Relaxed structures: TiZr3S4Se4

A uniaxial stress strained TiZr3S4Se4 along [1-100]. Positive strain is tensile. The atoms and the rest of the lattice relaxed, so that the only stress is the imposed one.

TiZr3S4Se4 (P3m1), relaxed in HSE06+D3 (VASP):
{"group": "P3m1", "cell": {"a": 7.314, "c": 6.111}, "sites": [["S", "1c", "2/3", "1/3", 0.2456], ["S", "3d", 0.1588, 0.3175, 0.2339], ["Se", "1b", "1/3", "2/3", 0.7471], ["Se", "3d", 0.3229, 0.1615, 0.7514], ["Ti", "1a", 0, 0, 0.0045], ["Zr", "3d", 0.0005, 0.5003, 0.0155]]}

TiZr3S4Se4 (P3m1), -1% uniaxial strain along [1-100], relaxed in HSE06+D3 (VASP):
{"group": "Cm", "cell": {"a": 12.542, "b": 7.329, "c": 6.119, "beta": 90.22}, "sites": [["S", "2a", 0.1587, 0, 0.7654], ["S", "2a", 0.1667, 0.5, 0.7536], ["S", "4b", 0.4207, 0.2619, 0.7653], ["Se", "2a", 0.3334, 0, 0.2536], ["Se", "2a", 0.3386, 0.5, 0.2491], ["Se", "4b", 0.0808, 0.2422, 0.2492], ["Ti", "2a", 0, 0, 0.9956], ["Zr", "2a", 0.4996, 0, 0.9844], ["Zr", "4b", 0.25, 0.2496, 0.9847]]}

TiZr3S4Se4 (P3m1), -1% uniaxial strain along [1-100], relaxed in rev-vdW-DF2 (VASP):
{"group": "Cm", "cell": {"a": 12.532, "b": 7.322, "c": 5.951, "beta": 90.16}, "sites": [["S", "2a", 0.1594, 0, 0.7547], ["S", "2a", 0.1669, 0.5, 0.7425], ["S", "4b", 0.4207, 0.2613, 0.7549], ["Se", "2a", 0.3333, 0, 0.2662], ["Se", "2a", 0.3382, 0.5, 0.2608], ["Se", "4b", 0.0809, 0.2427, 0.261], ["Ti", "2a", 0.4998, 0.5, 0.993], ["Zr", "2a", 0.4996, 0, 0.9836], ["Zr", "4b", 0.2499, 0.2497, 0.9837]]}

TiZr3S4Se4 (P3m1), -1% uniaxial strain along [1-100], relaxed in r2SCAN+D3(BJ) (VASP):
{"group": "Cm", "cell": {"a": 12.585, "b": 7.355, "c": 5.978, "beta": 90.2}, "sites": [["S", "2a", 0.1592, 0, 0.7592], ["S", "2a", 0.1668, 0.5, 0.7474], ["S", "4b", 0.4206, 0.2613, 0.7593], ["Se", "2a", 0.3334, 0, 0.2605], ["Se", "2a", 0.3382, 0.5, 0.2556], ["Se", "4b", 0.081, 0.2428, 0.2558], ["Ti", "2a", 0.4999, 0.5, 0.9955], ["Zr", "2a", 0.4995, 0, 0.9838], ["Zr", "4b", 0.2499, 0.2496, 0.9839]]}

TiZr3S4Se4 (P3m1), -0.5% uniaxial strain along [1-100], relaxed in HSE06+D3 (VASP):
{"group": "Cm", "cell": {"a": 12.606, "b": 7.321, "c": 6.117, "beta": 90.1}, "sites": [["S", "2a", 0.1588, 0, 0.7657], ["S", "2a", 0.1667, 0.5, 0.754], ["S", "4b", 0.4207, 0.2619, 0.7658], ["Se", "2a", 0.3334, 0, 0.2532], ["Se", "2a", 0.3386, 0.5, 0.2488], ["Se", "4b", 0.0808, 0.2422, 0.2489], ["Ti", "2a", 0.5, 0.5, 0.9955], ["Zr", "2a", 0.4996, 0, 0.9844], ["Zr", "4b", 0.2501, 0.2496, 0.9845]]}

TiZr3S4Se4 (P3m1), -0.5% uniaxial strain along [1-100], relaxed in rev-vdW-DF2 (VASP):
{"group": "Cm", "cell": {"a": 12.595, "b": 7.316, "c": 5.945, "beta": 90.09}, "sites": [["S", "2a", 0.1593, 0, 0.7551], ["S", "2a", 0.1667, 0.5, 0.7431], ["S", "4b", 0.4205, 0.2613, 0.7552], ["Se", "2a", 0.3333, 0, 0.2658], ["Se", "2a", 0.3383, 0.5, 0.2605], ["Se", "4b", 0.0809, 0.2428, 0.2606], ["Ti", "2a", 0.4998, 0.5, 0.9931], ["Zr", "2a", 0.4997, 0, 0.9837], ["Zr", "4b", 0.25, 0.2496, 0.9836]]}

TiZr3S4Se4 (P3m1), -0.5% uniaxial strain along [1-100], relaxed in r2SCAN+D3(BJ) (VASP):
{"group": "Cm", "cell": {"a": 12.648, "b": 7.347, "c": 5.973, "beta": 90.1}, "sites": [["S", "2a", 0.1592, 0, 0.7596], ["S", "2a", 0.1667, 0.5, 0.7478], ["S", "4b", 0.4205, 0.2613, 0.7597], ["Se", "2a", 0.3334, 0, 0.2601], ["Se", "2a", 0.3382, 0.5, 0.2554], ["Se", "4b", 0.081, 0.2428, 0.2555], ["Ti", "2a", 0.4999, 0.5, 0.9955], ["Zr", "2a", 0.4996, 0, 0.9838], ["Zr", "4b", 0.25, 0.2495, 0.9838]]}

TiZr3S4Se4 (P3m1), +0.5% uniaxial strain along [1-100], relaxed in HSE06+D3 (VASP):
{"group": "Cm", "cell": {"a": 12.732, "b": 7.307, "c": 6.106, "beta": 90.08}, "sites": [["S", "2a", 0.3334, 0, 0.7547], ["S", "2a", 0.3413, 0.5, 0.7664], ["S", "4b", 0.0795, 0.2381, 0.7664], ["Se", "2a", 0.1615, 0, 0.2484], ["Se", "2a", 0.1667, 0.5, 0.2525], ["Se", "4b", 0.4193, 0.2578, 0.2483], ["Ti", "2a", 0.5, 0.5, 0.9955], ["Zr", "2a", 0.0002, 0.5, 0.9844], ["Zr", "4b", 0.2498, 0.2504, 0.9843]]}

TiZr3S4Se4 (P3m1), +0.5% uniaxial strain along [1-100], relaxed in rev-vdW-DF2 (VASP):
{"group": "Cm", "cell": {"a": 12.722, "b": 7.301, "c": 5.935, "beta": 90.09}, "sites": [["S", "2a", 0.3334, 0, 0.7438], ["S", "2a", 0.341, 0.5, 0.756], ["S", "4b", 0.0797, 0.2388, 0.7558], ["Se", "2a", 0.1619, 0, 0.2601], ["Se", "2a", 0.1666, 0.5, 0.2651], ["Se", "4b", 0.4191, 0.2574, 0.26], ["Ti", "2a", 0.4997, 0.5, 0.9931], ["Zr", "2a", 0.0002, 0.5, 0.9834], ["Zr", "4b", 0.2497, 0.2502, 0.9835]]}

TiZr3S4Se4 (P3m1), +0.5% uniaxial strain along [1-100], relaxed in r2SCAN+D3(BJ) (VASP):
{"group": "Cm", "cell": {"a": 12.775, "b": 7.332, "c": 5.961, "beta": 90.09}, "sites": [["S", "2a", 0.3334, 0, 0.7485], ["S", "2a", 0.3409, 0.5, 0.7603], ["S", "4b", 0.0796, 0.2387, 0.7603], ["Se", "2a", 0.1619, 0, 0.2549], ["Se", "2a", 0.1667, 0.5, 0.2595], ["Se", "4b", 0.4191, 0.2572, 0.2548], ["Ti", "2a", 0.5, 0.5, 0.9955], ["Zr", "2a", 0.0002, 0.5, 0.9837], ["Zr", "4b", 0.2497, 0.2505, 0.9836]]}

TiZr3S4Se4 (P3m1), +1% uniaxial strain along [1-100], relaxed in HSE06+D3 (VASP):
{"group": "Cm", "cell": {"a": 12.796, "b": 7.3, "c": 6.102, "beta": 90.16}, "sites": [["S", "2a", 0.3335, 0, 0.7552], ["S", "2a", 0.3413, 0.5, 0.7669], ["S", "4b", 0.0795, 0.2381, 0.7668], ["Se", "2a", 0.1614, 0, 0.248], ["Se", "2a", 0.1666, 0.5, 0.2521], ["Se", "4b", 0.4192, 0.2578, 0.2479], ["Ti", "2a", 0, 0, 0.9955], ["Zr", "2a", 0.0001, 0.5, 0.9844], ["Zr", "4b", 0.2497, 0.2505, 0.9842]]}

TiZr3S4Se4 (P3m1), +1% uniaxial strain along [1-100], relaxed in rev-vdW-DF2 (VASP):
{"group": "Cm", "cell": {"a": 12.785, "b": 7.294, "c": 5.929, "beta": 90.17}, "sites": [["S", "2a", 0.3335, 0, 0.7442], ["S", "2a", 0.3411, 0.5, 0.7564], ["S", "4b", 0.0798, 0.2388, 0.7561], ["Se", "2a", 0.1621, 0, 0.2599], ["Se", "2a", 0.1666, 0.5, 0.2648], ["Se", "4b", 0.4192, 0.2574, 0.2597], ["Ti", "2a", 0.4995, 0.5, 0.9931], ["Zr", "2a", 0.0001, 0.5, 0.9832], ["Zr", "4b", 0.2496, 0.2501, 0.9834]]}

TiZr3S4Se4 (P3m1), +1% uniaxial strain along [1-100], relaxed in r2SCAN+D3(BJ) (VASP):
{"group": "Cm", "cell": {"a": 12.839, "b": 7.326, "c": 5.957, "beta": 90.16}, "sites": [["S", "2a", 0.3335, 0, 0.7489], ["S", "2a", 0.3409, 0.5, 0.7608], ["S", "4b", 0.0797, 0.2387, 0.7607], ["Se", "2a", 0.1618, 0, 0.2546], ["Se", "2a", 0.1667, 0.5, 0.259], ["Se", "4b", 0.419, 0.2572, 0.2545], ["Ti", "2a", 0.0001, 0, 0.9956], ["Zr", "2a", 0.0001, 0.5, 0.9837], ["Zr", "4b", 0.2497, 0.2506, 0.9835]]}

TiZr3S4Se4 (P3m1), +1% uniaxial strain along [1-100], other dimensions held, relaxed in HSE06+D3 (VASP):
{"group": "Cm", "cell": {"a": 12.796, "b": 7.314, "c": 6.113, "beta": 90.0}, "sites": [["S", "2a", 0.3337, 0, 0.7559], ["S", "2a", 0.3415, 0.5, 0.7675], ["S", "4b", 0.0798, 0.2382, 0.7674], ["Se", "2a", 0.1612, 0, 0.2474], ["Se", "2a", 0.1664, 0.5, 0.2514], ["Se", "4b", 0.419, 0.2578, 0.2473], ["Ti", "2a", 0, 0, 0.9954], ["Zr", "2a", 0.0002, 0.5, 0.9844], ["Zr", "4b", 0.2498, 0.2505, 0.9843]]}

TiZr3S4Se4 (P3m1), +1% uniaxial strain along [1-100], other dimensions held, relaxed in rev-vdW-DF2 (VASP):
{"group": "Cm", "cell": {"a": 12.785, "b": 7.308, "c": 5.94, "beta": 90.0}, "sites": [["S", "2a", 0.3337, 0, 0.7449], ["S", "2a", 0.3414, 0.5, 0.7571], ["S", "4b", 0.0801, 0.2389, 0.7567], ["Se", "2a", 0.1619, 0, 0.2593], ["Se", "2a", 0.1663, 0.5, 0.2641], ["Se", "4b", 0.419, 0.2575, 0.259], ["Ti", "2a", 0.4992, 0.5, 0.9931], ["Zr", "2a", 0.0003, 0.5, 0.983], ["Zr", "4b", 0.2496, 0.25, 0.9835]]}

TiZr3S4Se4 (P3m1), +1% uniaxial strain along [1-100], other dimensions held, relaxed in r2SCAN+D3(BJ) (VASP):
{"group": "Cm", "cell": {"a": 12.839, "b": 7.339, "c": 5.967, "beta": 90.0}, "sites": [["S", "2a", 0.3337, 0, 0.7495], ["S", "2a", 0.3412, 0.5, 0.7614], ["S", "4b", 0.08, 0.2387, 0.7613], ["Se", "2a", 0.1616, 0, 0.254], ["Se", "2a", 0.1663, 0.5, 0.2584], ["Se", "4b", 0.4188, 0.2572, 0.2539], ["Ti", "2a", 0, 0, 0.9957], ["Zr", "2a", 0.0002, 0.5, 0.9837], ["Zr", "4b", 0.2497, 0.2505, 0.9835]]}
